Relaxed structures: ScGe2SbTe5

Biaxial strain was applied to ScGe2SbTe5 in the (0001) plane. Positive strain is tensile. Indices refer to the conventional cell of the ordered crystal (P3m1). The atoms and the rest of the lattice relaxed, so that the only stress is the imposed one.

ScGe2SbTe5 (P3m1), +1% biaxial strain in the (0001) plane, relaxed in rev-vdW-DF2 (VASP):
{"group": "P3m1", "cell": {"a": 4.256, "c": 16.925}, "sites": [["Ge", "1b", "1/3", "2/3", 0.8963], ["Ge", "1c", "2/3", "1/3", 0.1009], ["Sb", "1a", 0, 0, 0.6761], ["Sc", "1a", 0, 0, 0.3181], ["Te", "1a", 0, 0, 0.007], ["Te", "1b", "1/3", "2/3", 0.2138], ["Te", "1b", "1/3", "2/3", 0.5761], ["Te", "1c", "2/3", "1/3", 0.4086], ["Te", "1c", "2/3", "1/3", 0.8032]]}

ScGe2SbTe5 (P3m1), +2% biaxial strain in the (0001) plane, relaxed in rev-vdW-DF2 (VASP):
{"group": "P3m1", "cell": {"a": 4.299, "c": 16.784}, "sites": [["Ge", "1b", "1/3", "2/3", 0.8962], ["Ge", "1c", "2/3", "1/3", 0.1007], ["Sb", "1a", 0, 0, 0.6762], ["Sc", "1a", 0, 0, 0.3182], ["Te", "1a", 0, 0, 0.007], ["Te", "1b", "1/3", "2/3", 0.214], ["Te", "1b", "1/3", "2/3", 0.5765], ["Te", "1c", "2/3", "1/3", 0.4081], ["Te", "1c", "2/3", "1/3", 0.8032]]}

ScGe2SbTe5 (P3m1), +3% biaxial strain in the (0001) plane, relaxed in rev-vdW-DF2 (VASP):
{"group": "P3m1", "cell": {"a": 4.341, "c": 16.643}, "sites": [["Ge", "1b", "1/3", "2/3", 0.896], ["Ge", "1c", "2/3", "1/3", 0.1005], ["Sb", "1a", 0, 0, 0.6762], ["Sc", "1a", 0, 0, 0.3183], ["Te", "1a", 0, 0, 0.0071], ["Te", "1b", "1/3", "2/3", 0.2143], ["Te", "1b", "1/3", "2/3", 0.5768], ["Te", "1c", "2/3", "1/3", 0.4077], ["Te", "1c", "2/3", "1/3", 0.8031]]}

ScGe2SbTe5 (P3m1), +3% biaxial strain in the (0001) plane, other dimensions held, relaxed in rev-vdW-DF2 (VASP):
{"group": "P3m1", "cell": {"a": 4.341, "c": 17.063}, "sites": [["Ge", "1b", "1/3", "2/3", 0.8974], ["Ge", "1c", "2/3", "1/3", 0.1001], ["Sb", "1a", 0, 0, 0.6795], ["Sc", "1a", 0, 0, 0.3156], ["Te", "1a", 0, 0, 0.0067], ["Te", "1b", "1/3", "2/3", 0.2116], ["Te", "1b", "1/3", "2/3", 0.5816], ["Te", "1c", "2/3", "1/3", 0.4029], ["Te", "1c", "2/3", "1/3", 0.8047]]}
